Ru3Ni (P-6m2)

The starting structure is that of Ru (P6_3/mmc), with 1/4 of the Ru replaced by Ni in one ordered arrangement.

PBE: plane-wave DFT (our DFT code), gave the structure
PET-OMat-S: machine-learned potential, relaxed for itself
r2SCAN: meta-GGA DFT (our DFT code), relaxed for itself
PBEsol: plane-wave DFT (Quantum ESPRESSO), relaxed for itself

Computing times, on virtual CPUs of a shared Intel Xeon (Granite Rapids) server
Method | k-points | One run
PBE (our DFT code) | 15×15×4 | 41 s on 1 CPU
PBEsol (Quantum ESPRESSO) | 15×15×4 | not given
r2SCAN (our DFT code) | 15×15×4 | 40 s on 1 CPU
PET-OMat-S | n/a | under 1 s on 1 CPU
One run is the wall time to compute the 4-atom cell from scratch, at fixed geometry with those k-points, plus any analysis of its bands, orbitals and charges, which differs between methods.

The density of states is a broadened average over interpolated bands, and can be 20% or more from the value at the Fermi level itself. The properties listed below are for a state with no moment on Ni. The Fermi velocity is from interpolated bands, which at times puts it 10 to 20% too low.

The crystal is hexagonal (P-6m2). Its primitive cell in POSCAR format:
Ru3Ni
1.0
-1.3485 2.3357 0
-1.3485 -2.3357 0
0 0 8.3805
Ni Ru
1 3
Direct
0.6667 0.3333 0
0.3333 0.6667 0.752
0.3333 0.6667 0.248
0.6667 0.3333 0.5

At 0 K, PBE finds no imaginary vibration at the zone centre. In PBE it is unstable against its elements.

Property | PBE | PET-OMat-S | r2SCAN | PBEsol
Formation energy (eV/atom) | 0.060 | 0.069 | 0.084 | 0.069
Volume per atom (Å³) | 13.20 | 13.17 | 12.89 | 12.72
Bulk modulus (GPa) | 274 | 263 | 300 | n/a
Density of states at E_F (states/eV per atom) | 1.02 | n/a | 0.92 | 0.96
Shear modulus (GPa) | 143 | 137 | 152 | n/a
Debye temperature from elasticity (K) | 497 | 487 | 512 | n/a
Highest phonon at Γ (cm⁻¹) | 267 | 272 | 274 | n/a
Mean Fermi velocity (10⁵ m/s) | 4.0 | n/a | 4.4 | 4.2

It has no band gap in PBE, and the states at the Fermi level are mainly Ru d and Ni d.